Relaxed structures from a DFT study of Br on O's site in HfO2 (Pca21)

They can include metastable forms and reference structures, such as a clean host or a free molecule. Learned potentials proposed many of the starting structures, and made any amorphous part.

A periodic cell (BrHf32O63, charge +1), relaxed in r2SCAN:
96
Lattice="10.4923 0 0 5.2462 -10.0601 0 5.2462 0 -10.1175" pbc="T T T"
Hf 13.273 -6.237 -10.113
Hf 18.499 -6.208 -10.1
O 19.771 -9.9 -8.95
O 17.083 -5.209 -8.859
O 9.163 -4.669 -8.871
O 6.702 -0.173 -8.921
O 11.931 -0.192 -8.863
O 14.61 -9.918 -8.848
O 11.841 -5.226 -8.836
O 14.486 -4.858 -8.847
O 16.442 -7.89 -8.314
O 13.818 -7.259 -8.313
O 11.185 -2.904 -8.301
O 5.914 -2.829 -8.336
O 13.813 -2.167 -8.31
O 8.5 -7.054 -8.236
O 8.554 -2.101 -8.227
Br 11.007 -7.968 -8.057
Hf 13.205 -9.037 -7.551
Hf 18.181 -8.85 -7.6
Hf 15.562 -6.198 -7.579
Hf 12.964 -3.851 -7.577
Hf 7.588 -3.782 -7.6
Hf 10.399 -1.219 -7.563
Hf 5.085 -1.139 -7.605
Hf 10.145 -5.77 -7.478
O 9.126 -9.827 -6.366
O 6.547 -0.223 -6.355
O 11.761 -0.165 -6.35
O 14.442 -9.917 -6.282
O 6.426 -5.197 -6.322
O 11.676 -5.146 -6.286
O 14.305 -4.856 -6.313
O 8.999 -4.695 -6.254
O 7.181 -7.882 -5.768
O 15.055 -7.219 -5.783
O 7.13 -2.848 -5.763
O 12.418 -2.821 -5.783
O 4.551 -2.157 -5.81
O 12.506 -7.948 -5.685
O 9.796 -7.067 -5.67
O 9.827 -2.154 -5.726
Hf 10.699 -8.839 -5.092
Hf 13.324 -1.149 -5.084
Hf 15.949 -8.892 -5.04
Hf 8.023 -6.203 -5.014
Hf 13.299 -6.22 -5.026
Hf 5.399 -3.847 -5.038
Hf 10.693 -3.806 -4.963
Hf 8.04 -1.197 -5.048
O 9.3 -9.854 -3.82
O 14.521 -9.876 -3.812
O 6.652 -5.221 -3.78
O 11.936 -5.217 -3.773
O 14.545 -4.855 -3.776
O 9.291 -4.838 -3.761
O 6.647 -0.195 -3.816
O 11.92 -0.198 -3.833
O 3.345 -2.178 -3.269
O 8.576 -2.205 -3.265
O 5.951 -7.926 -3.215
O 11.193 -7.892 -3.249
O 8.552 -7.192 -3.214
O 13.834 -7.208 -3.236
O 5.957 -2.864 -3.233
O 11.233 -2.876 -3.202
Hf 12.929 -8.892 -2.568
Hf 10.306 -1.206 -2.584
Hf 7.733 -8.911 -2.547
Hf 5.076 -6.227 -2.509
Hf 10.32 -6.209 -2.522
Hf 7.698 -3.881 -2.52
Hf 12.984 -3.867 -2.504
Hf 5.079 -1.169 -2.548
O 1.244 -0.281 -1.355
O 9.089 -9.883 -1.264
O 14.317 -9.916 -1.341
O 6.465 -5.252 -1.257
O 11.699 -5.23 -1.263
O 3.849 -4.883 -1.251
O 6.465 -0.202 -1.281
O 9.071 -4.861 -1.248
O 7.133 -7.933 -0.72
O 12.412 -7.899 -0.722
O 4.515 -7.252 -0.716
O 9.771 -7.219 -0.718
O 1.938 -2.901 -0.678
O 7.161 -2.886 -0.711
O 4.546 -2.19 -0.732
O 9.784 -2.18 -0.748
Hf 5.374 -9.031 -0.245
Hf 10.686 -8.898 -0.014
Hf 5.429 -3.865 -0.034
Hf 10.635 -3.878 -0.018
Hf 2.815 -1.211 -0.002
Hf 8.033 -1.193 -0.011

A periodic cell (BrHf32O63, charge -1), relaxed in r2SCAN:
96
Lattice="10.4923 0 0 5.2462 -10.0601 0 5.2462 0 -10.1175" pbc="T T T"
Hf 15.93 -8.888 -10.079
Hf 18.509 -6.188 -10.1
Hf 8.075 -1.207 -10.107
Hf 13.172 -1.304 -9.978
O 17.28 -10.053 -8.88
O 19.824 -9.929 -8.914
O 17.083 -5.195 -8.863
O 11.816 -5.133 -8.864
O 14.473 -4.875 -8.88
O 9.179 -4.612 -8.907
O 6.735 -0.169 -8.901
O 14.646 -9.971 -8.822
O 11.487 -2.494 -8.788
O 16.431 -7.835 -8.279
O 13.812 -7.27 -8.323
O 5.945 -2.824 -8.33
O 8.496 -7.01 -8.246
O 13.871 -2.181 -8.219
O 8.594 -2.139 -8.208
Br 11.021 -7.895 -8.056
Hf 13.222 -9.056 -7.55
Hf 18.21 -8.787 -7.588
Hf 15.531 -6.161 -7.584
Hf 7.594 -3.811 -7.595
Hf 5.099 -1.144 -7.583
Hf 10.223 -5.646 -7.464
Hf 12.793 -3.82 -7.51
Hf 10.401 -1.415 -7.441
O 11.766 -0.186 -6.356
O 14.448 -9.93 -6.265
O 9.14 -9.796 -6.349
O 6.42 -5.204 -6.338
O 14.322 -4.816 -6.326
O 6.556 -0.222 -6.347
O 11.828 -5.368 -6.208
O 8.947 -4.744 -6.219
O 15.055 -7.218 -5.78
O 7.125 -2.846 -5.772
O 12.419 -2.792 -5.751
O 4.564 -2.115 -5.763
O 7.169 -7.901 -5.74
O 12.536 -8.004 -5.644
O 9.799 -7.08 -5.616
O 9.786 -2.117 -5.598
Hf 10.711 -8.82 -5.076
Hf 10.704 -3.854 -5.077
Hf 5.375 -3.849 -5.067
Hf 13.327 -1.105 -5.076
Hf 15.933 -8.92 -5.045
Hf 8.018 -6.227 -5.01
Hf 13.317 -6.232 -5.023
Hf 8.014 -1.181 -5.02
O 14.507 -9.869 -3.776
O 9.286 -9.836 -3.803
O 6.615 -5.241 -3.81
O 11.923 -5.212 -3.753
O 14.525 -4.855 -3.789
O 9.281 -4.842 -3.783
O 6.63 -0.195 -3.782
O 11.908 -0.185 -3.825
O 5.926 -2.869 -3.278
O 3.319 -2.162 -3.277
O 8.54 -2.192 -3.252
O 5.934 -7.925 -3.216
O 11.179 -7.892 -3.226
O 8.529 -7.18 -3.178
O 13.817 -7.218 -3.199
O 11.209 -2.863 -3.211
Hf 7.698 -3.9 -2.59
Hf 5.068 -1.171 -2.553
Hf 7.705 -8.902 -2.524
Hf 12.914 -8.903 -2.512
Hf 5.051 -6.234 -2.52
Hf 10.32 -6.192 -2.531
Hf 12.943 -3.84 -2.513
Hf 10.26 -1.236 -2.55
O 14.267 -9.931 -1.286
O 6.467 -5.273 -1.281
O 11.682 -5.214 -1.256
O 3.838 -4.883 -1.28
O 9.062 -4.859 -1.275
O 1.208 -0.279 -1.337
O 9.051 -9.879 -1.245
O 6.397 -0.193 -1.25
O 7.167 -2.884 -0.899
O 4.494 -2.211 -0.808
O 7.117 -7.934 -0.709
O 12.393 -7.862 -0.717
O 4.507 -7.256 -0.714
O 9.761 -7.207 -0.708
O 1.918 -2.884 -0.677
O 9.753 -2.187 -0.703
Hf 5.336 -9.044 -0.215
Hf 5.458 -3.837 -0.111
Hf 8.036 -6.23 -0.008
Hf 10.615 -3.876 -0.008

A periodic cell (BrHf32O63, charge -3), relaxed in r2SCAN:
96
Lattice="10.4923 0 0 5.2462 -10.0601 0 5.2462 0 -10.1175" pbc="T T T"
Hf 18.504 -6.18 -10.105
Hf 8.096 -1.22 -10.106
Hf 13.182 -1.323 -9.996
O 19.795 -9.956 -8.942
O 11.799 -5.151 -8.85
O 14.469 -4.871 -8.877
O 9.172 -4.632 -8.891
O 6.749 -0.185 -8.868
O 11.999 -0.032 -8.928
O 14.632 -9.983 -8.84
O 17.076 -5.212 -8.847
O 11.458 -2.539 -8.782
O 16.418 -7.855 -8.337
O 13.789 -7.27 -8.341
O 8.492 -7.023 -8.28
O 5.936 -2.838 -8.321
O 8.586 -2.171 -8.182
O 13.849 -2.198 -8.214
Br 10.995 -7.91 -8.084
Hf 18.24 -8.823 -7.695
Hf 13.203 -9.049 -7.557
Hf 15.527 -6.18 -7.609
Hf 7.579 -3.841 -7.558
Hf 5.092 -1.142 -7.608
Hf 12.765 -3.837 -7.499
Hf 10.172 -5.678 -7.413
Hf 10.38 -1.463 -7.446
O 9.134 -9.816 -6.389
O 11.777 -0.229 -6.394
O 14.442 -9.964 -6.308
O 6.345 -5.206 -6.324
O 14.283 -4.836 -6.325
O 6.538 -0.223 -6.345
O 11.797 -5.387 -6.185
O 8.878 -4.812 -6.176
O 17.679 -7.926 -5.943
O 15.004 -7.268 -5.883
O 7.119 -2.833 -5.776
O 4.55 -2.126 -5.778
O 12.527 -8.007 -5.654
O 12.41 -2.809 -5.741
O 9.761 -7.113 -5.583
O 9.782 -2.133 -5.592
Hf 15.968 -8.915 -5.164
Hf 10.697 -8.833 -5.082
Hf 13.336 -1.11 -5.092
Hf 13.331 -6.237 -5.026
Hf 5.375 -3.853 -5.028
Hf 10.69 -3.866 -5.042
Hf 8.016 -1.175 -5.029
Hf 7.916 -6.371 -4.88
O 9.284 -9.87 -3.86
O 14.504 -9.814 -3.835
O 6.705 -5.079 -3.827
O 9.326 -4.869 -3.756
O 14.57 -4.918 -3.786
O 6.638 -0.192 -3.794
O 11.853 -0.163 -3.844
O 6.211 -7.573 -3.722
O 11.958 -5.217 -3.741
O 5.939 -2.811 -3.272
O 3.319 -2.182 -3.302
O 8.575 -2.149 -3.259
O 11.208 -7.901 -3.233
O 13.862 -7.26 -3.211
O 11.22 -2.843 -3.191
O 8.576 -7.209 -3.095
Hf 7.751 -3.85 -2.594
Hf 5.043 -1.135 -2.568
Hf 10.306 -1.114 -2.555
Hf 7.502 -8.884 -2.458
Hf 12.935 -8.935 -2.522
Hf 5.08 -6.395 -2.452
Hf 10.334 -6.217 -2.519
Hf 12.953 -3.843 -2.503
O 14.216 -10.017 -1.279
O 9.058 -9.857 -1.267
O 6.492 -5.302 -1.288
O 11.696 -5.235 -1.254
O 3.865 -4.889 -1.285
O 9.085 -4.846 -1.269
O 6.393 -0.204 -1.28
O 1.339 -0.475 -1.239
O 7.167 -2.912 -0.883
O 4.503 -2.22 -0.818
O 7.141 -7.913 -0.667
O 12.405 -7.881 -0.734
O 4.481 -7.221 -0.653
O 9.784 -7.18 -0.674
O 9.769 -2.206 -0.69
O 1.965 -2.962 -0.633
Hf 5.382 -9.044 -0.299
Hf 5.45 -3.875 -0.127
Hf 10.664 -8.905 0
Hf 8.05 -6.197 -0.004
Hf 10.633 -3.87 -0.012

A periodic cell (BrHf32O63, charge -2, atomic moments summing to 0.8 μB), relaxed in r2SCAN:
96
Lattice="10.4923 0 0 5.2462 -10.0601 0 5.2462 0 -10.1175" pbc="T T T"
Hf 15.931 -8.893 -10.074
Hf 18.537 -6.193 -10.079
Hf 8.086 -1.219 -10.09
Hf 13.171 -1.313 -9.976
O 17.297 -10.039 -8.899
O 19.834 -9.933 -8.913
O 17.071 -5.21 -8.867
O 11.841 -5.109 -8.879
O 14.475 -4.873 -8.877
O 9.137 -4.529 -8.911
O 6.73 -0.165 -8.903
O 14.648 -9.966 -8.822
O 11.497 -2.483 -8.791
O 16.419 -7.844 -8.274
O 13.814 -7.265 -8.318
O 5.944 -2.827 -8.331
O 8.474 -7.01 -8.235
O 13.88 -2.178 -8.222
O 8.576 -2.107 -8.177
Br 11.028 -7.864 -8.084
Hf 13.21 -9.055 -7.55
Hf 18.213 -8.788 -7.587
Hf 15.537 -6.158 -7.591
Hf 7.611 -3.834 -7.585
Hf 5.108 -1.146 -7.587
Hf 12.79 -3.821 -7.514
Hf 10.214 -5.613 -7.443
Hf 10.397 -1.446 -7.419
O 11.766 -0.172 -6.364
O 14.447 -9.927 -6.265
O 9.145 -9.786 -6.349
O 6.421 -5.211 -6.335
O 14.351 -4.795 -6.326
O 6.552 -0.214 -6.346
O 11.901 -5.364 -6.243
O 8.899 -4.682 -6.164
O 15.06 -7.215 -5.779
O 7.099 -2.824 -5.758
O 12.406 -2.765 -5.77
O 4.557 -2.108 -5.762
O 12.537 -8.001 -5.653
O 7.17 -7.895 -5.736
O 9.802 -7.062 -5.618
O 9.795 -2.11 -5.576
Hf 15.936 -8.923 -5.05
Hf 10.712 -8.811 -5.081
Hf 10.692 -3.903 -5.13
Hf 5.379 -3.841 -5.07
Hf 13.322 -1.103 -5.083
Hf 8.02 -6.218 -5.007
Hf 13.327 -6.222 -5.039
Hf 8.018 -1.181 -5.021
O 14.512 -9.87 -3.772
O 9.287 -9.838 -3.802
O 6.611 -5.239 -3.81
O 11.916 -5.232 -3.764
O 9.283 -4.856 -3.761
O 14.52 -4.856 -3.79
O 6.632 -0.193 -3.784
O 11.906 -0.192 -3.828
O 5.919 -2.874 -3.266
O 3.312 -2.167 -3.28
O 5.937 -7.929 -3.222
O 11.176 -7.899 -3.224
O 8.53 -7.19 -3.177
O 13.816 -7.224 -3.212
O 11.204 -2.886 -3.213
O 8.532 -2.195 -3.247
Hf 7.698 -3.906 -2.585
Hf 10.262 -1.252 -2.556
Hf 7.705 -8.91 -2.525
Hf 12.917 -8.904 -2.505
Hf 5.046 -6.24 -2.526
Hf 10.322 -6.199 -2.522
Hf 12.934 -3.85 -2.517
Hf 5.062 -1.175 -2.549
O 14.26 -9.95 -1.286
O 6.465 -5.288 -1.285
O 11.684 -5.209 -1.261
O 3.847 -4.895 -1.282
O 9.058 -4.865 -1.265
O 1.208 -0.291 -1.34
O 6.391 -0.193 -1.255
O 9.047 -9.887 -1.244
O 7.166 -2.892 -0.898
O 4.497 -2.213 -0.803
O 7.122 -7.943 -0.713
O 12.391 -7.854 -0.722
O 4.502 -7.287 -0.743
O 9.76 -7.209 -0.703
O 1.924 -2.885 -0.681
O 9.756 -2.197 -0.707
Hf 5.339 -9.06 -0.213
Hf 5.453 -3.859 -0.096
Hf 8.026 -6.229 0.001
Hf 10.626 -3.88 -0.001

A periodic cell (BrHf32O63, atomic moments summing to 0.7 μB), relaxed in r2SCAN:
96
Lattice="10.4923 0 0 5.2462 -10.0601 0 5.2462 0 -10.1175" pbc="T T T"
Hf 13.27 -6.224 -10.108
Hf 18.506 -6.194 -10.085
Hf 13.256 -1.208 -10.095
O 19.784 -9.905 -8.94
O 17.086 -5.192 -8.851
O 9.175 -4.636 -8.869
O 6.703 -0.163 -8.919
O 11.955 -0.122 -8.86
O 14.613 -9.91 -8.842
O 11.84 -5.181 -8.836
O 14.48 -4.861 -8.85
O 11.257 -2.737 -8.487
O 16.431 -7.867 -8.3
O 13.806 -7.25 -8.301
O 5.926 -2.822 -8.329
O 13.825 -2.179 -8.304
O 8.484 -7.031 -8.233
O 8.555 -2.095 -8.233
Br 10.993 -7.926 -8.049
Hf 18.19 -8.814 -7.593
Hf 15.552 -6.177 -7.574
Hf 7.603 -3.782 -7.591
Hf 10.397 -1.209 -7.561
Hf 5.077 -1.142 -7.599
Hf 13.194 -9.028 -7.543
Hf 12.894 -3.849 -7.548
Hf 10.198 -5.711 -7.437
O 9.12 -9.822 -6.36
O 6.542 -0.229 -6.357
O 14.44 -9.901 -6.276
O 6.426 -5.2 -6.321
O 14.33 -4.831 -6.313
O 11.757 -0.162 -6.347
O 11.798 -5.322 -6.199
O 8.96 -4.727 -6.207
O 7.175 -7.888 -5.755
O 15.058 -7.212 -5.777
O 7.121 -2.843 -5.763
O 12.403 -2.817 -5.805
O 4.544 -2.145 -5.799
O 12.523 -7.989 -5.651
O 9.808 -2.15 -5.747
O 9.793 -7.081 -5.625
Hf 10.703 -8.835 -5.081
Hf 8.043 -1.195 -5.052
Hf 13.315 -1.142 -5.085
Hf 15.94 -8.893 -5.035
Hf 8.016 -6.214 -5
Hf 13.31 -6.225 -5.02
Hf 5.389 -3.85 -5.049
Hf 10.694 -3.85 -5.036
O 9.289 -9.85 -3.816
O 14.521 -9.878 -3.8
O 6.634 -5.225 -3.781
O 14.534 -4.854 -3.774
O 9.285 -4.838 -3.755
O 6.643 -0.201 -3.806
O 11.917 -0.188 -3.831
O 11.927 -5.224 -3.737
O 3.335 -2.176 -3.283
O 8.57 -2.202 -3.275
O 5.945 -7.92 -3.21
O 11.181 -7.899 -3.225
O 8.541 -7.184 -3.183
O 13.831 -7.215 -3.207
O 5.946 -2.864 -3.245
O 11.231 -2.86 -3.24
Hf 12.92 -8.894 -2.554
Hf 5.073 -1.169 -2.553
Hf 10.299 -1.222 -2.58
Hf 7.723 -8.904 -2.536
Hf 5.064 -6.223 -2.502
Hf 10.32 -6.197 -2.518
Hf 7.698 -3.882 -2.539
Hf 12.959 -3.857 -2.506
O 1.23 -0.272 -1.351
O 9.077 -9.873 -1.257
O 14.299 -9.917 -1.321
O 6.464 -5.253 -1.256
O 3.837 -4.877 -1.255
O 6.445 -0.194 -1.269
O 11.684 -5.217 -1.244
O 9.064 -4.853 -1.247
O 7.165 -2.87 -0.777
O 4.518 -2.188 -0.77
O 7.129 -7.93 -0.709
O 12.409 -7.882 -0.714
O 4.514 -7.246 -0.705
O 9.767 -7.203 -0.701
O 1.92 -2.882 -0.687
O 9.778 -2.178 -0.744
Hf 5.363 -9.027 -0.229
Hf 5.432 -3.84 -0.051
Hf 10.687 -8.877 -0.004
Hf 10.622 -3.872 -0.002
Hf 2.808 -1.204 0

A periodic cell (BrHf32O63, charge -5), relaxed in r2SCAN:
96
Lattice="10.4923 0 0 5.2462 -10.0601 0 5.2462 0 -10.1175" pbc="T T T"
Hf 15.925 -8.905 -10.1
Hf 13.272 -6.218 -10.115
Hf 15.899 -3.904 -10.114
Hf 8.129 -1.257 -10.067
Hf 18.66 -6.179 -10.029
Hf 13.159 -1.356 -9.98
O 19.791 -9.96 -8.932
O 14.477 -4.883 -8.883
O 9.026 -4.387 -8.863
O 6.722 -0.194 -8.851
O 12.006 -0.021 -8.918
O 14.621 -9.961 -8.834
O 17.053 -5.237 -8.844
O 11.882 -5.091 -8.837
O 11.469 -2.506 -8.776
O 16.395 -7.88 -8.288
O 13.791 -7.269 -8.324
O 5.92 -2.846 -8.297
Br 10.994 -7.845 -8.178
O 8.447 -7.023 -8.209
O 13.855 -2.177 -8.185
O 8.535 -2.079 -8.073
Hf 18.228 -8.827 -7.659
Hf 13.171 -9.056 -7.554
Hf 15.536 -6.176 -7.618
Hf 5.102 -1.131 -7.611
Hf 10.153 -5.636 -7.532
Hf 7.578 -3.856 -7.522
Hf 12.771 -3.807 -7.492
Hf 10.367 -1.47 -7.414
O 9.146 -9.797 -6.37
O 11.782 -0.217 -6.379
O 14.437 -9.935 -6.287
O 6.367 -5.225 -6.305
O 14.319 -4.803 -6.335
O 6.533 -0.22 -6.321
O 11.83 -5.365 -6.239
O 8.884 -4.746 -6.131
O 7.188 -7.922 -5.871
O 15.012 -7.242 -5.857
O 4.55 -2.118 -5.765
O 12.506 -7.994 -5.685
O 7.104 -2.817 -5.713
O 12.405 -2.801 -5.715
O 9.78 -7.105 -5.589
O 9.8 -2.111 -5.549
Hf 15.951 -8.908 -5.132
Hf 10.699 -8.828 -5.061
Hf 13.311 -6.218 -5.07
Hf 10.669 -3.913 -5.088
Hf 13.334 -1.114 -5.077
Hf 5.38 -3.835 -5.041
Hf 8.028 -1.164 -4.998
Hf 7.967 -6.327 -4.913
O 9.296 -9.891 -3.842
O 14.509 -9.805 -3.809
O 11.93 -5.235 -3.768
O 6.669 -5.121 -3.807
O 14.54 -4.887 -3.809
O 6.656 -0.177 -3.762
O 11.863 -0.199 -3.846
O 9.306 -4.882 -3.734
O 6.096 -7.664 -3.6
O 13.821 -7.232 -3.268
O 5.923 -2.835 -3.254
O 3.312 -2.186 -3.279
O 11.195 -7.91 -3.208
O 11.207 -2.867 -3.178
O 8.559 -2.16 -3.235
O 8.547 -7.226 -3.125
Hf 7.735 -3.859 -2.575
Hf 12.959 -8.89 -2.468
Hf 5.046 -6.287 -2.536
Hf 10.322 -6.225 -2.501
Hf 12.901 -3.846 -2.497
Hf 5.046 -1.154 -2.531
Hf 10.318 -1.11 -2.524
Hf 7.513 -8.941 -2.445
O 6.483 -5.364 -1.285
O 11.692 -5.238 -1.271
O 3.879 -4.88 -1.314
O 9.065 -4.871 -1.259
O 6.393 -0.215 -1.256
O 8.944 -0.015 -1.268
O 9.084 -9.875 -1.25
O 1.4 -0.569 -1.2
O 4.461 -7.372 -0.873
O 7.154 -2.95 -0.868
O 4.503 -2.237 -0.795
O 7.134 -7.958 -0.691
O 12.407 -7.874 -0.697
O 9.768 -7.194 -0.67
O 1.973 -2.995 -0.608
O 9.763 -2.233 -0.649
Hf 5.393 -9.126 -0.319
Hf 5.413 -3.967 -0.071

A periodic cell (BrHf32O63, charge -4, atomic moments summing to 0.8 μB), relaxed in r2SCAN:
96
Lattice="10.4923 0 0 5.2462 -10.0601 0 5.2462 0 -10.1175" pbc="T T T"
Hf 15.906 -8.915 -10.104
Hf 13.282 -6.198 -10.104
Hf 18.517 -6.186 -10.09
Hf 15.885 -3.873 -10.112
Hf 8.103 -1.23 -10.082
Hf 13.188 -1.329 -9.985
O 12.032 -0.002 -8.956
O 19.817 -9.968 -8.932
O 11.817 -5.126 -8.86
O 14.469 -4.874 -8.863
O 9.147 -4.589 -8.891
O 6.749 -0.183 -8.857
O 14.633 -9.983 -8.83
O 17.063 -5.231 -8.844
O 11.462 -2.53 -8.765
O 16.402 -7.867 -8.318
O 13.789 -7.268 -8.327
O 8.463 -7.034 -8.275
O 5.936 -2.848 -8.31
O 13.861 -2.198 -8.214
Br 10.997 -7.87 -8.092
O 8.574 -2.158 -8.146
Hf 18.242 -8.822 -7.684
Hf 15.53 -6.183 -7.605
Hf 5.103 -1.15 -7.601
Hf 13.195 -9.052 -7.547
Hf 7.6 -3.877 -7.541
Hf 12.778 -3.843 -7.498
Hf 10.174 -5.656 -7.36
Hf 10.371 -1.518 -7.386
O 9.133 -9.807 -6.38
O 11.77 -0.214 -6.404
O 14.434 -9.975 -6.293
O 6.349 -5.228 -6.309
O 14.327 -4.804 -6.308
O 6.532 -0.218 -6.334
O 11.898 -5.381 -6.219
O 8.819 -4.747 -6.102
O 17.679 -7.925 -5.923
O 15.002 -7.269 -5.875
O 7.089 -2.816 -5.761
O 12.369 -2.773 -5.776
O 4.536 -2.121 -5.766
O 12.523 -8.008 -5.641
O 9.759 -7.093 -5.568
O 9.781 -2.139 -5.543
Hf 15.961 -8.919 -5.16
Hf 10.692 -8.825 -5.076
Hf 10.659 -3.94 -5.085
Hf 13.323 -1.11 -5.094
Hf 13.342 -6.227 -5.027
Hf 5.376 -3.848 -5.029
Hf 8.009 -1.183 -5.014
Hf 7.91 -6.356 -4.873
O 9.273 -9.873 -3.852
O 14.498 -9.815 -3.82
O 6.685 -5.085 -3.808
O 14.562 -4.916 -3.777
O 6.627 -0.193 -3.79
O 11.845 -0.176 -3.844
O 6.186 -7.587 -3.704
O 11.941 -5.247 -3.739
O 9.31 -4.887 -3.715
O 5.927 -2.815 -3.256
O 3.305 -2.189 -3.3
O 11.194 -7.912 -3.221
O 13.854 -7.263 -3.205
O 11.209 -2.865 -3.17
O 8.555 -2.146 -3.231
O 8.561 -7.219 -3.087
Hf 7.744 -3.855 -2.576
Hf 5.031 -1.139 -2.561
Hf 12.929 -8.938 -2.513
Hf 5.066 -6.379 -2.457
Hf 10.325 -6.228 -2.499
Hf 12.924 -3.848 -2.502
Hf 10.307 -1.127 -2.546
Hf 7.495 -8.897 -2.45
O 14.21 -10.022 -1.267
O 9.054 -9.865 -1.257
O 6.481 -5.31 -1.28
O 3.862 -4.894 -1.281
O 6.384 -0.206 -1.284
O 11.69 -5.234 -1.246
O 9.073 -4.851 -1.244
O 1.345 -0.495 -1.223
O 7.163 -2.916 -0.867
O 4.503 -2.222 -0.806
O 7.138 -7.919 -0.665
O 12.395 -7.872 -0.737
O 4.477 -7.238 -0.669
O 9.778 -7.185 -0.659
O 9.771 -2.212 -0.68
O 1.97 -2.971 -0.621
Hf 5.386 -9.057 -0.289
Hf 5.44 -3.888 -0.105

A periodic cell (BrHf32O63, charge +1), relaxed in r2SCAN:
96
Lattice="10.4923 0 0 5.2462 -10.0601 0 5.2462 0 -10.1175" pbc="T T T"
Hf 10.69 -8.879 -10.095
Hf 15.89 -8.862 -10.106
Hf 13.29 -6.17 -10.103
Hf 10.692 -3.838 -10.103
Hf 15.903 -3.825 -10.113
Hf 8.057 -1.166 -10.095
O 14.516 -9.865 -8.861
O 19.779 -9.862 -8.862
O 11.91 -5.175 -8.861
O 9.205 -4.816 -8.948
O 11.893 -0.18 -8.866
O 17.105 -5.243 -8.844
O 14.514 -4.803 -8.846
O 6.671 -0.179 -8.845
O 8.395 -7.289 -8.454
O 11.192 -7.912 -8.303
O 16.374 -7.915 -8.284
O 13.792 -7.186 -8.309
O 5.916 -2.848 -8.32
O 11.239 -2.825 -8.348
O 8.583 -2.174 -8.314
O 13.818 -2.129 -8.337
Hf 10.011 -6.354 -7.845
Hf 12.955 -8.865 -7.565
Hf 18.145 -8.947 -7.562
Hf 15.541 -6.195 -7.578
Hf 7.655 -3.857 -7.611
Hf 13.009 -3.771 -7.607
Hf 5.085 -1.153 -7.6
Hf 10.311 -1.171 -7.626
O 8.852 -5.054 -6.49
O 9.056 -9.937 -6.345
O 14.325 -9.87 -6.335
O 6.354 -5.218 -6.296
O 14.272 -4.867 -6.285
O 6.442 -0.189 -6.325
O 11.684 -0.219 -6.33
Br 11.497 -5.342 -6.14
O 9.658 -7.375 -5.952
O 9.743 -2.147 -5.867
O 17.609 -7.925 -5.792
O 15.055 -7.24 -5.75
O 7.161 -2.856 -5.805
O 4.518 -2.222 -5.84
O 12.473 -7.952 -5.693
O 12.349 -2.818 -5.708
Hf 10.654 -8.88 -5.085
Hf 15.923 -8.936 -5.054
Hf 8.008 -6.254 -5.088
Hf 5.421 -3.854 -5.05
Hf 8.014 -1.154 -5.106
Hf 13.322 -1.186 -5.051
Hf 13.47 -6.312 -4.865
Hf 10.536 -3.465 -4.646
O 9.316 -9.877 -3.797
O 14.501 -9.887 -3.794
O 6.732 -5.235 -3.769
O 9.338 -4.907 -3.845
O 14.669 -4.912 -3.753
O 6.674 -0.233 -3.781
O 11.921 -0.193 -3.79
O 12.03 -5.128 -3.637
O 8.822 -2.341 -3.456
O 11.242 -7.848 -3.32
O 8.636 -7.233 -3.281
O 6.043 -2.831 -3.273
O 3.423 -2.209 -3.294
O 5.979 -7.913 -3.246
O 13.905 -7.234 -3.107
O 11.322 -2.723 -3.013
Hf 7.743 -8.873 -2.532
Hf 12.905 -8.91 -2.531
Hf 10.364 -6.202 -2.521
Hf 7.72 -3.868 -2.544
Hf 5.104 -1.174 -2.528
Hf 5.183 -6.229 -2.448
Hf 13.052 -3.83 -2.446
Hf 10.33 -1.041 -2.449
O 9.097 -9.867 -1.268
O 14.329 -9.826 -1.264
O 3.878 -4.864 -1.282
O 9.104 -4.819 -1.285
O 6.466 -0.17 -1.264
O 6.503 -5.182 -1.249
O 11.695 -5.191 -1.224
O 1.243 -0.166 -1.245
O 12.358 -7.865 -0.786
O 7.16 -7.842 -0.75
O 7.183 -2.812 -0.781
O 9.782 -7.183 -0.725
O 4.545 -2.179 -0.744
O 9.778 -2.128 -0.73
O 4.575 -7.148 -0.587
O 1.958 -2.879 -0.628
Hf 13.2 -6.172 -0.085
Hf 8.033 -1.142 -0.002
